Relaxed structures: Hf3AlN

In Hf3AlN, one Hf atom in 18 (14-fold site) was replaced by Mo or Pb. All runs used one cell of 30 atoms, in which the atoms and the lattice relaxed.

Mo substituting for Hf (14-fold site) in Hf3AlN (Cmcm), 1 in 18, relaxed in r2SCAN:
{"group": "Amm2", "cell": {"a": 8.78, "b": 9.868, "c": 11.363}, "sites": [["Al", "2a", 0, 0, 0.0783], ["Al", "2b", 0.5, 0, 0.5871], ["Al", "4d", 0, 0.1614, 0.573], ["Al", "4e", 0.5, 0.1693, 0.0884], ["Hf", "2b", 0.5, 0, 0.2885], ["Hf", "4c", 0.206, 0, 0.7044], ["Hf", "4c", 0.2935, 0, 0.9641], ["Hf", "4d", 0, 0.1596, 0.8783], ["Hf", "4e", 0.5, 0.1647, 0.7903], ["Hf", "8f", 0.2007, 0.1667, 0.2054], ["Hf", "8f", 0.2915, 0.1653, 0.462], ["Mo", "2a", 0, 0, 0.3774], ["N", "4c", 0.2474, 0, 0.3341], ["N", "8f", 0.2491, 0.1684, 0.8335]]}

Mo substituting for Hf (14-fold site) in Hf3AlN (Cmcm), 1 in 18, relaxed in PBEsol:
{"group": "Amm2", "cell": {"a": 8.745, "b": 9.809, "c": 11.29}, "sites": [["Al", "2a", 0, 0, 0.0787], ["Al", "2b", 0.5, 0, 0.5863], ["Al", "4d", 0, 0.1609, 0.5737], ["Al", "4e", 0.5, 0.1685, 0.0878], ["Hf", "2b", 0.5, 0, 0.2903], ["Hf", "4c", 0.2074, 0, 0.7052], ["Hf", "4c", 0.2925, 0, 0.9633], ["Hf", "4d", 0, 0.1611, 0.8774], ["Hf", "4e", 0.5, 0.1658, 0.7911], ["Hf", "8f", 0.2019, 0.1667, 0.2058], ["Hf", "8f", 0.2901, 0.1654, 0.4616], ["Mo", "2a", 0, 0, 0.3754], ["N", "4c", 0.2461, 0, 0.3341], ["N", "8f", 0.2492, 0.1678, 0.8336]]}

Pb substituting for Hf (14-fold site) in Hf3AlN (Cmcm), 1 in 18, relaxed in r2SCAN:
{"group": "Amm2", "cell": {"a": 9.033, "b": 9.798, "c": 11.403}, "sites": [["Al", "2a", 0, 0, 0.0746], ["Al", "2b", 0.5, 0, 0.5899], ["Al", "4d", 0, 0.1689, 0.5885], ["Al", "4e", 0.5, 0.17, 0.0843], ["Hf", "2b", 0.5, 0, 0.2825], ["Hf", "4c", 0.2109, 0, 0.7084], ["Hf", "4c", 0.2905, 0, 0.9621], ["Hf", "4d", 0, 0.1704, 0.8755], ["Hf", "4e", 0.5, 0.1666, 0.792], ["Hf", "8f", 0.2129, 0.1653, 0.2021], ["Hf", "8f", 0.2955, 0.1645, 0.4622], ["N", "4c", 0.2714, 0, 0.3305], ["N", "8f", 0.25, 0.17, 0.834], ["Pb", "2a", 0, 0, 0.3772]]}

Pb substituting for Hf (14-fold site) in Hf3AlN (Cmcm), 1 in 18, relaxed in PBEsol:
{"group": "Amm2", "cell": {"a": 9.003, "b": 9.732, "c": 11.336}, "sites": [["Al", "2a", 0, 0, 0.0754], ["Al", "2b", 0.5, 0, 0.5893], ["Al", "4d", 0, 0.1696, 0.5893], ["Al", "4e", 0.5, 0.1704, 0.0837], ["Hf", "2b", 0.5, 0, 0.2835], ["Hf", "4c", 0.2119, 0, 0.7086], ["Hf", "4c", 0.2893, 0, 0.9617], ["Hf", "4d", 0, 0.1701, 0.8736], ["Hf", "4e", 0.5, 0.1669, 0.7937], ["Hf", "8f", 0.2144, 0.1653, 0.2028], ["Hf", "8f", 0.2936, 0.1646, 0.4617], ["N", "4c", 0.2708, 0, 0.3304], ["N", "8f", 0.2503, 0.1696, 0.834], ["Pb", "2a", 0, 0, 0.3759]]}
